Relaxed structures: V3Al

In V3Al, one Al atom in 8 was replaced by Ti or Ir. All runs used one cell of 32 atoms, in which the atoms and the lattice relaxed.

Ti substituting for Al in V3Al (Pm-3n), 1 in 8, spin-polarized, relaxed in PBEsol:
{"group": "Im-3", "cell": {"a": 9.512}, "sites": [["Al", "6b", 0, 0, 0.5], ["Al", "8c", 0.25, 0.25, 0.25], ["Ti", "2a", 0, 0, 0], ["V", "24g", 0, 0.1249, 0.2511], ["V", "24g", 0, 0.3776, 0.2496]]}

Ti substituting for Al in V3Al (Pm-3n), 1 in 8, spin-polarized, relaxed in r2SCAN (doubtful):
{"group": "Im-3", "cell": {"a": 9.585}, "sites": [["Al", "6b", 0, 0, 0.5], ["Al", "8c", 0.25, 0.25, 0.25], ["Ti", "2a", 0, 0, 0], ["V", "24g", 0, 0.125, 0.2505], ["V", "24g", 0, 0.3779, 0.2496]]}

Ir substituting for Al in V3Al (Pm-3n), 1 in 8, spin-polarized, relaxed in PBEsol:
{"group": "Im-3", "cell": {"a": 9.49}, "sites": [["Al", "6b", 0, 0, 0.5], ["Al", "8c", 0.25, 0.25, 0.25], ["Ir", "2a", 0, 0, 0], ["V", "24g", 0, 0.124, 0.2495], ["V", "24g", 0, 0.3743, 0.2486]]}

Ir substituting for Al in V3Al (Pm-3n), 1 in 8, spin-polarized, relaxed in r2SCAN (doubtful):
{"group": "Im-3", "cell": {"a": 9.554}, "sites": [["Al", "6b", 0, 0, 0.5], ["Al", "8c", 0.25, 0.25, 0.25], ["Ir", "2a", 0, 0, 0], ["V", "24g", 0, 0.1236, 0.2493], ["V", "24g", 0, 0.375, 0.2481]]}
